Relaxed structures: WCu5

Biaxial strain was applied to WCu5 in the (100) plane. Positive strain is tensile. Indices refer to the conventional cell of the ordered crystal (Amm2). On the hexagonal axes of the simpler crystal in which W and Cu aren't told apart, (100) is of the type {0001}. The atoms and the rest of the lattice relaxed, so that the only stress is the imposed one.

WCu5 (Amm2), -1.5% biaxial strain in the (100) plane, relaxed in r2SCAN (VASP):
{"group": "Amm2", "cell": {"a": 4.306, "b": 2.482, "c": 13.669}, "sites": [["Cu", "2a", 0, 0, 0.3285], ["Cu", "2a", 0, 0, 0.6705], ["Cu", "2b", 0.5, 0, 0.2258], ["Cu", "2b", 0.5, 0, 0.563], ["Cu", "2b", 0.5, 0, 0.8879], ["W", "2a", 0, 0, 0.9988]]}

WCu5 (Amm2), -1.5% biaxial strain in the (100) plane, relaxed in PBEsol (GPAW):
{"group": "Amm2", "cell": {"a": 4.299, "b": 2.483, "c": 13.588}, "sites": [["Cu", "2a", 0, 0, 0.3289], ["Cu", "2a", 0, 0, 0.6703], ["Cu", "2b", 0.5, 0, 0.2256], ["Cu", "2b", 0.5, 0, 0.5624], ["Cu", "2b", 0.5, 0, 0.8883], ["W", "2a", 0, 0, 0.9989]]}

WCu5 (Amm2), -3% biaxial strain in the (100) plane, relaxed in r2SCAN (VASP):
{"group": "Amm2", "cell": {"a": 4.358, "b": 2.444, "c": 13.461}, "sites": [["Cu", "2a", 0, 0, 0.3292], ["Cu", "2a", 0, 0, 0.6719], ["Cu", "2b", 0.5, 0, 0.1113], ["Cu", "2b", 0.5, 0, 0.4379], ["Cu", "2b", 0.5, 0, 0.7742], ["W", "2a", 0, 0, 0.001]]}

WCu5 (Amm2), -3% biaxial strain in the (100) plane, relaxed in PBEsol (GPAW):
{"group": "Amm2", "cell": {"a": 4.35, "b": 2.446, "c": 13.381}, "sites": [["Cu", "2a", 0, 0, 0.3293], ["Cu", "2a", 0, 0, 0.6715], ["Cu", "2b", 0.5, 0, 0.111], ["Cu", "2b", 0.5, 0, 0.4384], ["Cu", "2b", 0.5, 0, 0.7744], ["W", "2a", 0, 0, 0.0009]]}

WCu5 (Amm2), -4.5% biaxial strain in the (100) plane, relaxed in r2SCAN (VASP):
{"group": "Amm2", "cell": {"a": 4.411, "b": 2.406, "c": 13.252}, "sites": [["Cu", "2a", 0, 0, 0.328], ["Cu", "2a", 0, 0, 0.6713], ["Cu", "2b", 0.5, 0, 0.2256], ["Cu", "2b", 0.5, 0, 0.5611], ["Cu", "2b", 0.5, 0, 0.8892], ["W", "2a", 0, 0, 0.9994]]}

WCu5 (Amm2), -4.5% biaxial strain in the (100) plane, relaxed in PBEsol (GPAW):
{"group": "Amm2", "cell": {"a": 4.401, "b": 2.408, "c": 13.174}, "sites": [["Cu", "2a", 0, 0, 0.3282], ["Cu", "2a", 0, 0, 0.6711], ["Cu", "2b", 0.5, 0, 0.2255], ["Cu", "2b", 0.5, 0, 0.5609], ["Cu", "2b", 0.5, 0, 0.8895], ["W", "2a", 0, 0, 0.9994]]}

WCu5 (Amm2), -4.5% biaxial strain in the (100) plane, other dimensions held, relaxed in r2SCAN (VASP):
{"group": "Amm2", "cell": {"a": 4.253, "b": 2.406, "c": 13.252}, "sites": [["Cu", "2a", 0, 0, 0.3274], ["Cu", "2a", 0, 0, 0.6708], ["Cu", "2b", 0.5, 0, 0.226], ["Cu", "2b", 0.5, 0, 0.5634], ["Cu", "2b", 0.5, 0, 0.8883], ["W", "2a", 0, 0, 0.9986]]}

WCu5 (Amm2), -4.5% biaxial strain in the (100) plane, other dimensions held, relaxed in PBEsol (GPAW):
{"group": "Amm2", "cell": {"a": 4.246, "b": 2.408, "c": 13.174}, "sites": [["Cu", "2a", 0, 0, 0.3278], ["Cu", "2a", 0, 0, 0.6707], ["Cu", "2b", 0.5, 0, 0.2258], ["Cu", "2b", 0.5, 0, 0.5628], ["Cu", "2b", 0.5, 0, 0.8886], ["W", "2a", 0, 0, 0.9988]]}
